Crystal record: Ti2YAl3O9 (Cmmm)

Ti2YAl3O9 was derived from La2YAl3O9 (Cmmm; itself made from LaAlO3 by substitution) by replacing La by Ti.

PBE: plane-wave DFT (VASP), gave the structure
SevenNet-l3i5: machine-learned potential, relaxed for itself

Computing times, on virtual CPUs of a shared server
Method | k-points | One run
PBE (VASP) | 6×6×8 | 2.9 min on 12 CPUs
SevenNet-l3i5 | n/a | 1.8 s on 1 CPU
One run is the wall time to compute the 15-atom cell from scratch, at fixed geometry with those k-points, plus any analysis of its bands, orbitals and charges, which differs between methods.

A machine-learned potential finds that this structure, once disturbed, distorts and gains at least 286 meV per atom. The density of states is a broadened average over interpolated bands, and can be 20% or more from the value at the Fermi level itself. PBE often misses the gap of magnetic compounds like this one. Bulk Ti2YAl3O9 was computed with parallel spins. At its relaxed geometry under PBE, one antiparallel start ends about 35 meV per magnetic atom higher, and no other order was tried.

Method | Formation energy (eV/atom) | Spin moment per atom (μB) | Volume per atom (Å³) | Density of states within 0.4 eV of E_F (states/eV per atom)
PBE | −2.603 | 0.13 | 9.99 | 0.30
SevenNet-l3i5 | −2.592 | n/a | 9.95 | n/a

It has no band gap in PBE, and the states at the Fermi level are mainly Ti d.

At 0 K, SevenNet-l3i5 finds it unstable, with imaginary vibration at the zone centre (down to 341i cm⁻¹).

The crystal is orthorhombic (Cmmm). Its primitive cell in extended XYZ format, in Å:
15
Lattice="-6.6673 -4.9603 0 8.31 0.0372 0 0 0 3.6589" pbc="T T T"
O -3.334 -2.48 0
O 4.155 0.019 0
O -3.932 -4.048 1.829
O -0.01 -4.144 0
O -0.854 -1.616 0
O 5.574 -0.876 1.829
O 1.653 -0.78 0
O 2.496 -3.307 0
O 0.821 -2.462 1.829
Al -4.215 -4.142 0
Al 5.857 -0.781 0
Al 0.821 -2.462 0
Y 0 0 1.829
Ti -2.037 -3.415 1.829
Ti 3.68 -1.508 1.829